Hf2MnCo (P4/mmm)

Hf2MnCo was built from Ti2MnCo (P4/mmm; itself made from TiFe by substitution) by replacing Ti by Hf.

How was it computed?
PBEsol: plane-wave DFT (VASP), gave the structure
PET-OMat-S: machine-learned potential, relaxed for itself
r2SCAN: meta-GGA DFT (VASP), at the PBEsol geometry

Computing times, on virtual CPUs of a shared server
Method | k-points | One run
PBEsol (VASP) | 12×12×6 | 2.4 min on 1 CPU
r2SCAN (VASP) | 12×12×6 | 8.7 min on 1 CPU
PET-OMat-S | n/a | under 1 s on 1 CPU
One run is the wall time to compute the 4-atom cell from scratch, at fixed geometry with those k-points, plus any analysis of its bands, orbitals and charges, which differs between methods.

The density of states is a broadened average over interpolated bands, and can be 20% or more from the value at the Fermi level itself. The properties listed below are for a state with no moment on Co or Mn. The formation energy's elemental references include antiferromagnetic fcc Mn. The Fermi velocity is from interpolated bands, which at times puts it 10 to 20% too low.

What does the calculation predict?
Formation energy (eV/atom): PBEsol gives −0.348, PET-OMat-S gives −0.336
Volume per atom (Å³): PBEsol gives 14.94, PET-OMat-S gives 15.60
Bulk modulus (GPa): PET-OMat-S gives 157
Density of states at E_F (states/eV per atom): PBEsol gives 0.58, r2SCAN gives 0.46
Mean Fermi velocity (10⁵ m/s): PBEsol gives 3.0, r2SCAN gives 3.5

It has no band gap in PBEsol, and the states at the Fermi level are mainly Mn d and Co d.

What is known of its stability?
At 0 K, PET-OMat-S finds no imaginary vibration in a supercell of 16 atoms.

Where are the atoms?
The crystal is tetragonal (P4/mmm). Its primitive cell in extended XYZ format, in Å:
4
Lattice="3.1125 0 0 0 3.1125 0 0 0 6.168" pbc="T T T"
Hf 0 0 4.607
Hf 0 0 1.561
Mn 1.556 1.556 3.084
Co 1.556 1.556 0